Relaxed structures: Ti2ZnN

The amount of Au in Ti2ZnN was varied, by putting it in place of one Ti atom in cells of 32 and 8 atoms. In each cell the atoms and the lattice relaxed.

Ti2ZnN (P63/mmc), relaxed in PBEsol+SOC (our DFT code):
{"group": "P6_3/mmc", "cell": {"a": 2.986, "c": 13.218}, "sites": [["N", "2a", 0, 0, 0], ["Ti", "4f", "1/3", "2/3", 0.5842], ["Zn", "2c", "1/3", "2/3", 0.25]]}

Ti2ZnN (P63/mmc), relaxed in revTPSS (VASP):
{"group": "P6_3/mmc", "cell": {"a": 2.995, "c": 13.245}, "sites": [["N", "2a", 0, 0, 0], ["Ti", "4f", "1/3", "2/3", 0.5858], ["Zn", "2c", "1/3", "2/3", 0.25]]}

Ti2ZnN (P63/mmc), relaxed in HISS (our DFT code):
{"group": "P6_3/mmc", "cell": {"a": 2.98, "c": 13.349}, "sites": [["N", "2a", 0, 0, 0], ["Ti", "4f", "1/3", "2/3", 0.5831], ["Zn", "2c", "1/3", "2/3", 0.25]]}

Au substituting for Ti in Ti2ZnN (P63/mmc), 6.25% Au, relaxed in r2SCAN (our DFT code):
{"group": "P3m1", "cell": {"a": 6.003, "c": 13.527}, "sites": [["Au", "1a", 0, 0, 0.6384], ["N", "1b", "1/3", "2/3", 0.0006], ["N", "1b", "1/3", "2/3", 0.4993], ["N", "3d", 0.3326, 0.1663, 0.0017], ["N", "3d", 0.3513, 0.1757, 0.4865], ["Ti", "1a", 0, 0, 0.916], ["Ti", "1c", "2/3", "1/3", 0.0866], ["Ti", "1c", "2/3", "1/3", 0.4013], ["Ti", "3d", 0.1641, 0.3282, 0.4153], ["Ti", "3d", 0.1665, 0.333, 0.084], ["Ti", "3d", 0.5013, 0.0026, 0.9184], ["Ti", "3d", 0.5051, 0.0103, 0.5772], ["Zn", "1a", 0, 0, 0.2485], ["Zn", "1c", "2/3", "1/3", 0.75], ["Zn", "3d", 0.0138, 0.5069, 0.247], ["Zn", "3d", 0.1871, 0.3742, 0.7564]]}

Au substituting for Ti in Ti2ZnN (P63/mmc), 6.25% Au, relaxed in PBEsol (VASP):
{"group": "P3m1", "cell": {"a": 5.968, "c": 13.428}, "sites": [["Au", "1a", 0, 0, 0.6339], ["N", "1b", "1/3", "2/3", 0.0005], ["N", "1b", "1/3", "2/3", 0.4993], ["N", "3d", 0.3328, 0.1664, 0.0017], ["N", "3d", 0.3505, 0.1753, 0.487], ["Ti", "1a", 0, 0, 0.9165], ["Ti", "1c", "2/3", "1/3", 0.0864], ["Ti", "1c", "2/3", "1/3", 0.4021], ["Ti", "3d", 0.1647, 0.3295, 0.4154], ["Ti", "3d", 0.1665, 0.3331, 0.0839], ["Ti", "3d", 0.5012, 0.0025, 0.9184], ["Ti", "3d", 0.5046, 0.0092, 0.5773], ["Zn", "1a", 0, 0, 0.2487], ["Zn", "1c", "2/3", "1/3", 0.7499], ["Zn", "3d", 0.0128, 0.5064, 0.2472], ["Zn", "3d", 0.1851, 0.3702, 0.7566]]}

Au substituting for Ti in Ti2ZnN (P63/mmc), 6.25% Au, relaxed in PBEsol+SOC (our DFT code):
{"group": "P3m1", "cell": {"a": 5.963, "c": 13.42}, "sites": [["Au", "1a", 0, 0, 0.634], ["N", "1b", "1/3", "2/3", 0.0005], ["N", "1b", "1/3", "2/3", 0.4994], ["N", "3d", 0.3328, 0.1664, 0.0016], ["N", "3d", 0.3506, 0.1753, 0.487], ["Ti", "1a", 0, 0, 0.9164], ["Ti", "1c", "2/3", "1/3", 0.0864], ["Ti", "1c", "2/3", "1/3", 0.4022], ["Ti", "3d", 0.1647, 0.3294, 0.4155], ["Ti", "3d", 0.1665, 0.333, 0.0839], ["Ti", "3d", 0.5012, 0.0024, 0.9185], ["Ti", "3d", 0.5046, 0.0091, 0.5774], ["Zn", "1a", 0, 0, 0.2486], ["Zn", "1c", "2/3", "1/3", 0.7499], ["Zn", "3d", 0.013, 0.5065, 0.2472], ["Zn", "3d", 0.1851, 0.3701, 0.7565]]}

Au substituting for Ti in Ti2ZnN (P63/mmc), 6.25% Au, relaxed in SOGGA (VASP):
{"group": "P3m1", "cell": {"a": 5.947, "c": 13.413}, "sites": [["Au", "1a", 0, 0, 0.6322], ["N", "1b", "1/3", "2/3", 0.0004], ["N", "1b", "1/3", "2/3", 0.4994], ["N", "3d", 0.3329, 0.1664, 0.0015], ["N", "3d", 0.3499, 0.175, 0.4876], ["Ti", "1a", 0, 0, 0.9163], ["Ti", "1c", "2/3", "1/3", 0.0863], ["Ti", "1c", "2/3", "1/3", 0.4028], ["Ti", "3d", 0.1649, 0.3297, 0.4154], ["Ti", "3d", 0.1666, 0.3331, 0.0839], ["Ti", "3d", 0.5011, 0.0023, 0.9182], ["Ti", "3d", 0.5042, 0.0085, 0.5778], ["Zn", "1a", 0, 0, 0.2487], ["Zn", "1c", "2/3", "1/3", 0.7499], ["Zn", "3d", 0.0118, 0.5059, 0.2473], ["Zn", "3d", 0.1843, 0.3687, 0.7563]]}

Au substituting for Ti in Ti2ZnN (P63/mmc), 6.25% Au, relaxed in HSE06 (our DFT code):
{"group": "P3m1", "cell": {"a": 5.984, "c": 13.613}, "sites": [["Au", "1a", 0, 0, 0.6347], ["N", "1b", "1/3", "2/3", 0.0005], ["N", "1b", "1/3", "2/3", 0.4995], ["N", "3d", 0.3327, 0.1663, 0.0018], ["N", "3d", 0.3526, 0.1763, 0.4866], ["Ti", "1a", 0, 0, 0.9184], ["Ti", "1c", "2/3", "1/3", 0.0843], ["Ti", "1c", "2/3", "1/3", 0.4028], ["Ti", "3d", 0.1637, 0.3273, 0.4169], ["Ti", "3d", 0.1665, 0.333, 0.0826], ["Ti", "3d", 0.5013, 0.0026, 0.9197], ["Ti", "3d", 0.505, 0.0101, 0.5759], ["Zn", "1a", 0, 0, 0.2486], ["Zn", "1c", "2/3", "1/3", 0.75], ["Zn", "3d", 0.0088, 0.5044, 0.2469], ["Zn", "3d", 0.1841, 0.3681, 0.7567]]}

Au substituting for Ti in Ti2ZnN (P63/mmc), 6.25% Au, relaxed in HISS (our DFT code):
{"group": "P3m1", "cell": {"a": 5.958, "c": 13.57}, "sites": [["Au", "1a", 0, 0, 0.6349], ["N", "1b", "1/3", "2/3", 0.0005], ["N", "1b", "1/3", "2/3", 0.4995], ["N", "3d", 0.3325, 0.1662, 0.0018], ["N", "3d", 0.3537, 0.1768, 0.4864], ["Ti", "1a", 0, 0, 0.9179], ["Ti", "1c", "2/3", "1/3", 0.0844], ["Ti", "1c", "2/3", "1/3", 0.4024], ["Ti", "3d", 0.1635, 0.3269, 0.4169], ["Ti", "3d", 0.1665, 0.333, 0.0828], ["Ti", "3d", 0.5013, 0.0026, 0.9195], ["Ti", "3d", 0.5051, 0.0103, 0.5764], ["Zn", "1a", 0, 0, 0.2487], ["Zn", "1c", "2/3", "1/3", 0.7503], ["Zn", "3d", 0.009, 0.5045, 0.2468], ["Zn", "3d", 0.1845, 0.369, 0.7564]]}

Au substituting for Ti in Ti2ZnN (P63/mmc), 25% Au, relaxed in r2SCAN (our DFT code):
8
Lattice="3.0464 0 0 -1.5232 2.6383 0 0 0 13.9645" pbc="T T T"
N 0 0 0.025
Ti 1.523 0.879 1.14
Zn 0 1.759 3.325
Ti 1.523 0.879 5.657
N 0 0 6.348
Au 0 1.759 8.77
Zn 1.523 0.879 10.726
Ti 0 1.759 12.885

Au substituting for Ti in Ti2ZnN (P63/mmc), 25% Au, relaxed in PBEsol (VASP):
8
Lattice="3.0297 0 0 -1.5148 2.6238 0 0 0 13.7341" pbc="T T T"
N 0 0 0.022
Ti 1.515 0.875 1.125
Zn 0 1.749 3.292
Ti 1.515 0.875 5.597
N 0 0 6.296
Au 0 1.749 8.556
Zn 1.515 0.875 10.52
Ti 0 1.749 12.661

Au substituting for Ti in Ti2ZnN (P63/mmc), 25% Au, relaxed in PBEsol+SOC (our DFT code):
8
Lattice="3.0264 0 0 -1.5132 2.6209 0 0 0 13.7318" pbc="T T T"
N 0 0 0.022
Ti 1.513 0.874 1.124
Zn 0 1.747 3.291
Ti 1.513 0.874 5.598
N 0 0 6.294
Au 0 1.747 8.557
Zn 1.513 0.874 10.516
Ti 0 1.747 12.659

Au substituting for Ti in Ti2ZnN (P63/mmc), 25% Au, relaxed in SOGGA (VASP):
8
Lattice="3.0176 0 0 -1.5088 2.6133 0 0 0 13.6688" pbc="T T T"
N 0 0 0.019
Ti 1.509 0.871 1.123
Zn 0 1.742 3.29
Ti 1.509 0.871 5.585
N 0 0 6.3
Au 0 1.742 8.486
Zn 1.509 0.871 10.449
Ti 0 1.742 12.59

Au substituting for Ti in Ti2ZnN (P63/mmc), 25% Au, relaxed in revTPSS (VASP):
8
Lattice="3.0352 0 0 -1.5176 2.6285 0 0 0 13.6885" pbc="T T T"
N 0 0 0.021
Ti 1.518 0.876 1.146
Zn 0 1.752 3.297
Ti 1.518 0.876 5.569
N 0 0 6.313
Au 0 1.752 8.508
Zn 1.518 0.876 10.464
Ti 0 1.752 12.591

Au substituting for Ti in Ti2ZnN (P63/mmc), 25% Au, relaxed in HSE06 (our DFT code):
8
Lattice="3.0365 0 0 -1.5182 2.6297 0 0 0 14.0936" pbc="T T T"
N 0 0 0.028
Ti 1.518 0.877 1.129
Zn 0 1.753 3.356
Ti 1.518 0.877 5.72
N 0 0 6.394
Au 0 1.753 8.831
Zn 1.518 0.877 10.839
Ti 0 1.753 13.031

Au substituting for Ti in Ti2ZnN (P63/mmc), 25% Au, relaxed in HISS (our DFT code):
8
Lattice="3.0211 0 0 -1.5105 2.6163 0 0 0 14.0623" pbc="T T T"
N 0 0 0.028
Ti 1.511 0.872 1.13
Zn 0 1.744 3.352
Ti 1.511 0.872 5.709
N 0 0 6.388
Au 0 1.744 8.802
Zn 1.511 0.872 10.812
Ti 0 1.744 12.997
